Relaxed structures: YZnPS

Sheets with different numbers of (0001) layers were taken from layered YZnPS, stacked as in the bulk. Indices refer to the conventional cell of the ordered crystal (R-3m). Each sheet stands free in vacuum, and its atoms and in-plane lattice relaxed.

YZnPS (R-3m), relaxed in rVV10 (our DFT code):
{"group": "R-3m", "cell": {"a": 4.063, "c": 37.395}, "sites": [["P", "6c", 0, 0, 0.3772], ["S", "6c", 0, 0, 0.2056], ["Y", "6c", 0, 0, 0.0956], ["Zn", "6c", 0, 0, 0.3088]]}

YZnPS (R-3m), relaxed in r2SCAN+D3(BJ)-ATM (our DFT code):
{"group": "R-3m", "cell": {"a": 4.013, "c": 37.508}, "sites": [["P", "6c", 0, 0, 0.3759], ["S", "6c", 0, 0, 0.2074], ["Y", "6c", 0, 0, 0.0938], ["Zn", "6c", 0, 0, 0.3093]]}

YZnPS (R-3m), relaxed in rev-vdW-DF2 (CP2K):
{"group": "R-3m", "cell": {"a": 4.035, "c": 36.837}, "sites": [["P", "6c", 0, 0, 0.3777], ["S", "6c", 0, 0, 0.2051], ["Y", "6c", 0, 0, 0.0959], ["Zn", "6c", 0, 0, 0.3083]]}

A sheet of YZnPS (R-3m), 1 layer, relaxed in HSE06+D3 (VASP):
8
Lattice="4.0091 0 0 -2.0046 3.472 0 0 0 22.5524" pbc="T T F"
S 2.005 1.157 6.542
Y 0 0 7.748
P 0 2.315 9.661
Zn 2.005 1.157 10.379
Zn 0 2.315 12.173
P 2.005 1.157 12.891
Y 0 0 14.804
S 0 2.315 16.01

A sheet of YZnPS (R-3m), 1 layer, relaxed in rVV10 (our DFT code):
8
Lattice="4.0486 0 0 -2.0243 3.5062 0 0 0 22.5524" pbc="T T F"
S 2.024 1.169 6.47
Y 0 0 7.694
P 0 2.337 9.633
Zn 2.024 1.169 10.359
Zn 0 2.337 12.193
P 2.024 1.169 12.919
Y 0 0 14.859
S 0 2.337 16.082

A sheet of YZnPS (R-3m), 1 layer, relaxed in r2SCAN+D3(BJ) (our DFT code):
8
Lattice="4.0015 0 0 -2.0007 3.4654 0 0 0 22.5524" pbc="T T F"
S 2.001 1.155 6.533
Y 0 0 7.756
P 0 2.31 9.676
Zn 2.001 1.155 10.377
Zn 0 2.31 12.176
P 2.001 1.155 12.876
Y 0 0 14.796
S 0 2.31 16.019

A sheet of YZnPS (R-3m), 1 layer, relaxed in r2SCAN+D3(BJ)-ATM (our DFT code):
8
Lattice="4.0057 0 0 -2.0028 3.469 0 0 0 22.5524" pbc="T T F"
S 2.003 1.156 6.533
Y 0 0 7.753
P 0 2.313 9.676
Zn 2.003 1.156 10.375
Zn 0 2.313 12.178
P 2.003 1.156 12.877
Y 0 0 14.799
S 0 2.313 16.02

A sheet of YZnPS (R-3m), 1 layer, relaxed in rev-vdW-DF2 (CP2K):
8
Lattice="4.0181 0 0 -2.009 3.4798 0 0 0 22.5524" pbc="T T F"
S 2.009 1.16 6.518
Y 0 0 7.736
P 0 2.32 9.635
Zn 2.009 1.16 10.376
Zn 0 2.32 12.177
P 2.009 1.16 12.917
Y 0 0 14.816
S 0 2.32 16.034

A sheet of YZnPS (R-3m), 2 layers, relaxed in HSE06+D3 (VASP):
16
Lattice="4.0125 0 0 -2.0062 3.4749 0 0 0 35.0173" pbc="T T F"
S 2.006 1.158 6.507
Y 0 0 7.71
P 0 2.317 9.621
Zn 2.006 1.158 10.337
Zn 0 2.317 12.132
P 2.006 1.158 12.848
Y 0 0 14.755
S 0 2.317 15.947
S 0 0 19.07
Y 0 2.317 20.262
P 2.006 1.158 22.169
Zn 0 0 22.885
Zn 2.006 1.158 24.68
P 0 0 25.396
Y 0 2.317 27.307
S 2.006 1.158 28.51

A sheet of YZnPS (R-3m), 2 layers, relaxed in rVV10 (our DFT code):
16
Lattice="4.055 0 0 -2.0275 3.5117 0 0 0 35.0173" pbc="T T F"
S 2.028 1.171 6.462
Y 0 0 7.681
P 0 2.341 9.619
Zn 2.028 1.171 10.342
Zn 0 2.341 12.18
P 2.028 1.171 12.902
Y 0 0 14.838
S 0 2.341 16.047
S 0 0 18.971
Y 0 2.341 20.18
P 2.028 1.171 22.115
Zn 0 0 22.838
Zn 2.028 1.171 24.675
P 0 0 25.398
Y 0 2.341 27.336
S 2.028 1.171 28.556

A sheet of YZnPS (R-3m), 2 layers, relaxed in r2SCAN+D3(BJ) (our DFT code):
16
Lattice="4.0049 0 0 -2.0025 3.4683 0 0 0 35.0173" pbc="T T F"
S 2.002 1.156 6.538
Y 0 0 7.759
P 0 2.312 9.679
Zn 2.002 1.156 10.378
Zn 0 2.312 12.177
P 2.002 1.156 12.876
Y 0 0 14.792
S 0 2.312 16.002
S 0 0 19.015
Y 0 2.312 20.225
P 2.002 1.156 22.141
Zn 0 0 22.84
Zn 2.002 1.156 24.639
P 0 0 25.339
Y 0 2.312 27.259
S 2.002 1.156 28.479

A sheet of YZnPS (R-3m), 2 layers, relaxed in r2SCAN+D3(BJ)-ATM (our DFT code):
16
Lattice="4.009 0 0 -2.0045 3.4719 0 0 0 35.0173" pbc="T T F"
S 2.004 1.157 6.501
Y 0 0 7.72
P 0 2.315 9.642
Zn 2.004 1.157 10.34
Zn 0 2.315 12.143
P 2.004 1.157 12.841
Y 0 0 14.761
S 0 2.315 15.972
S 0 0 19.045
Y 0 2.315 20.256
P 2.004 1.157 22.176
Zn 0 0 22.875
Zn 2.004 1.157 24.677
P 0 0 25.376
Y 0 2.315 27.297
S 2.004 1.157 28.516
